Relaxed structures: In2PSb

In In2PSb, every P atom was replaced by N or As. Each began in the structure of In2PSb, and the atoms and the lattice relaxed within its symmetry.

In2NSb (P-4m2), relaxed in LDA (CP2K):
{"group": "P-4m2", "cell": {"a": 3.882, "c": 6.154}, "sites": [["In", "2g", 0, 0.5, 0.1755], ["N", "1b", 0.5, 0.5, 0], ["Sb", "1d", 0, 0, 0.5]]}

In2AsSb (P-4m2), held on the lattice of In2PSb, relaxed in r2SCAN (VASP):
{"group": "P-4m2", "cell": {"a": 4.4, "c": 6.244}, "sites": [["As", "1b", 0.5, 0.5, 0], ["In", "2g", 0, 0.5, 0.2328], ["Sb", "1d", 0, 0, 0.5]]}

In2AsSb (P-4m2), held on the lattice of In2PSb, relaxed in PBEsol (VASP):
{"group": "P-4m2", "cell": {"a": 4.378, "c": 6.213}, "sites": [["As", "1b", 0.5, 0.5, 0], ["In", "2g", 0, 0.5, 0.2329], ["Sb", "1d", 0, 0, 0.5]]}

In2AsSb (P-4m2), held on the lattice of In2PSb, relaxed in LDA (CP2K):
{"group": "P-4m2", "cell": {"a": 4.347, "c": 6.16}, "sites": [["As", "1b", 0.5, 0.5, 0], ["In", "2g", 0, 0.5, 0.2334], ["Sb", "1d", 0, 0, 0.5]]}
